Magnetic moments of Pr6MnPt7Cd16 (Fm-3m)

The starting structure is that of Ca3Pt4Cd8 (Fm-3m), with Ca replaced by Pr, and the Pt on one of its sites replaced by Mn.

VASP relaxed the atoms and the lattice in PBE, with PBE PAW potentials (Mn_pv, Cd, Pr_3, Pt), a 520 eV cutoff, Gaussian smearing of 0.1 eV and 3×3×3 k-points along the computed cell's own vectors. The spins are collinear and spin–orbit coupling is left out, so no moment has an orbital part. An atom's moment is the part within a sphere round it, so the atoms' moments needn't add up to the cell's. In a test, such moments on V to Ni lay typically 0.2 to 0.4 μB from measured ordered moments.

Computing times, on virtual CPUs of a shared server
Method | k-points | Work | Runs | Total CPU time
PBE (VASP) | 3×3×3 | 1 cell of 30 atoms, relaxed | 2 | 68 min
A total includes any relaxation, mostly from another method's geometry, and further runs for band edges, spin states, other properties or references, whose cells and meshes can differ.

The 4f electrons of Pr are frozen in the core, as in Pr³⁺, so no computed moment includes theirs. By Hund's rules the free ion has 3.2 μB, from spin and orbit together, and a crystal's field can lower that. The PBE formation energy is against the pure elements, each relaxed by the same method, and has no fitted corrections. In a test on known compounds, such values lay typically 0.05 eV per atom from measured enthalpies, and over 0.18 in one case of ten. It doesn't show whether the crystal is stable against other compounds.

The crystal is cubic, Fm-3m (No. 225), with a = 13.802 Å. These and the sites are of the conventional cell, and the computed one has 30 atoms.

Element | Site | Position | Spin moment in PBE, without the 4f electrons of Pr (μB)
Mn | 4a | 0, 0, 0 | 2.38
Cd | 32f | 0.1194, 0.1194, 0.3806 | 0.00
Cd | 32f | 0.1665, 0.1665, 0.1665 | 0.00
Pr | 24e | 0, 0, 0.2099 | −0.06
Pt | 24d | 0, 1/4, 1/4 | −0.01
Pt | 4b | 0, 0, 1/2 | −0.01

Net spin moment of the 30-atom cell, without the 4f electrons of Pr: PBE gives 1.47 μB
Formation energy: PBE gives −0.408 eV/atom
Volume: PBE gives 21.91 Å³ per atom

In PBE the state given has parallel spins, and no gap or one of under 0.1 eV. Its spins started with sizes of 4 μB on Mn. The crystal was relaxed from a start with parallel spins. No other order was tried, so the true one is left open. The relaxation kept the symmetry of the atoms and their starting spins. Any distortions of under 0.02 Å were then averaged out.